Relaxed structures: AlP

Films of AlP with (11-20) faces were cut to different thicknesses. Each has the bulk's composition, and bare surfaces. The in-plane lattice was held at the bulk's, and all atoms relaxed.

AlP (P63mc), relaxed in LDA (SIESTA):
{"group": "P6_3mc", "cell": {"a": 3.845, "c": 6.324}, "sites": [["Al", "2b", "1/3", "2/3", 0.4997], ["P", "2b", "1/3", "2/3", 0.1253]]}

The (11-20) surface of AlP (P63mc), 3.9 Å film, relaxed in LDA (SIESTA):
8
Lattice="6.3245 0 0 0 6.6603 0 0 0 14.9328" pbc="T T F"
P 5.415 1.08 6.321
P 2.253 5.58 6.321
Al 3.281 0.803 7.159
Al 0.119 5.857 7.159
Al 0.119 2.527 7.774
Al 3.281 4.133 7.774
P 2.253 2.25 8.611
P 5.415 4.411 8.611

The (11-20) surface of AlP (P63mc), 5.8 Å film, relaxed in LDA (SIESTA):
12
Lattice="6.3245 0 0 0 6.6603 0 0 0 16.8656" pbc="T T F"
P 5.504 1.247 6.331
P 2.342 5.413 6.331
Al 3.31 0.775 6.867
Al 0.148 5.885 6.867
Al 6.183 2.144 8.433
P 2.278 2.225 8.433
P 5.44 4.435 8.433
Al 3.02 4.516 8.433
Al 3.31 0.775 9.999
Al 0.148 5.885 9.999
P 5.504 1.247 10.535
P 2.342 5.413 10.535

The (11-20) surface of AlP (P63mc), 7.7 Å film, relaxed in LDA (SIESTA):
16
Lattice="6.3245 0 0 0 6.6603 0 0 0 18.7983" pbc="T T F"
P 5.515 1.213 6.33
P 2.352 5.447 6.33
Al 3.353 0.754 6.983
Al 0.191 5.906 6.983
Al 6.229 2.189 8.341
Al 3.066 4.472 8.341
P 2.296 2.224 8.461
P 5.458 4.436 8.461
P 5.458 1.106 10.338
P 2.296 5.554 10.338
Al 3.066 1.141 10.458
Al 6.229 5.519 10.458
Al 0.191 2.576 11.816
Al 3.353 4.084 11.816
P 2.352 2.117 12.468
P 5.515 4.543 12.468

The (11-20) surface of AlP (P63mc), 9.7 Å film, relaxed in LDA (SIESTA):
20
Lattice="6.3245 0 0 0 6.6603 0 0 0 20.7311" pbc="T T F"
P 5.535 1.223 6.35
P 2.373 5.437 6.35
Al 3.371 0.751 6.97
Al 0.209 5.909 6.97
P 2.305 2.236 8.428
Al 6.243 2.182 8.377
P 5.468 4.424 8.428
Al 3.081 4.478 8.377
Al 3.094 1.122 10.366
P 5.478 1.123 10.366
P 2.316 5.537 10.366
Al 6.256 5.539 10.366
P 2.305 2.236 12.303
P 5.468 4.424 12.303
Al 6.243 2.182 12.354
Al 3.081 4.478 12.354
Al 3.371 0.751 13.761
Al 0.209 5.909 13.761
P 5.535 1.223 14.381
P 2.373 5.437 14.381
